Cubic CaMgZnAl from first principles

The starting structure is a calculated one from the Alexandria database (agm001369972).

Method
We optimised the atoms and lattice with plane-wave r2SCAN in our DFT code, keeping the symmetry. For comparison we relaxed it with the hybrid HSE06 (our DFT code), PBEsol (our DFT code) and the machine-learned potential PET-MAD-S 1.6.

Computing times, on virtual CPUs of a shared AMD EPYC server
Method | k-points | One run
r2SCAN (our DFT code) | 10×10×10 | 22 s on 1 CPU
r2SCAN (GPAW) | 10×10×10 | not given
PBEsol (our DFT code) | 10×10×10 | 14 s on 1 CPU
OFR2 (VASP) | 10×10×10 | not given
LAK (VASP) | 10×10×10 | not given
HSE06 (our DFT code) | 8×8×8 | 22 s on 4 CPUs
PET-MAD-S 1.6 | n/a | under 1 s on 1 CPU
One run is the wall time to compute the 4-atom cell from scratch, at fixed geometry with those k-points, plus any analysis of its bands, orbitals and charges, which differs between methods.

The Fermi velocity is from interpolated bands, which at times puts it 10 to 20% too low. HSE06 tends to make a metal's bands too wide and its moments too large, so a GGA is often nearer to measurement. The density of states is a broadened average over interpolated bands, and can be 20% or more from the value at the Fermi level itself.

Structure
The crystal is cubic (F-43m). Its primitive cell in POSCAR format:
CaMgZnAl
1.0
0 3.4806 3.4806
3.4806 0 3.4806
3.4806 3.4806 0
Mg Al Ca Zn
1 1 1 1
Direct
0.5 0.5 0.5
0.25 0.25 0.25
0 0 0
0.75 0.75 0.75

Properties
Property | r2SCAN | HSE06 | PBEsol | PET-MAD-S 1.6
Formation energy (eV/atom) | −0.148 | −0.128 | −0.149 | −0.138
Volume per atom (Å³) | 21.08 | 21.53 | 20.58 | 21.19
Bulk modulus (GPa) | n/a | 43 | 46 | 42
Density of states at E_F (states/eV per atom) | 0.28 | 0.28 | 0.31 | n/a
Shear modulus (GPa) | n/a | 27 | 28 | 20
Debye temperature from elasticity (K) | n/a | 357 | 362 | 310
Highest phonon at Γ (cm⁻¹) | 259 | 253 | 257 | 250
Mean Fermi velocity (10⁵ m/s) | 10.0 | 10.2 | 9.2 | n/a

It has no band gap in r2SCAN. It has none in HSE06 either.

Stability
At 0 K, r2SCAN finds no imaginary vibration at the zone centre, though PET-MAD-S 1.6 finds a vibration that is very soft or unstable.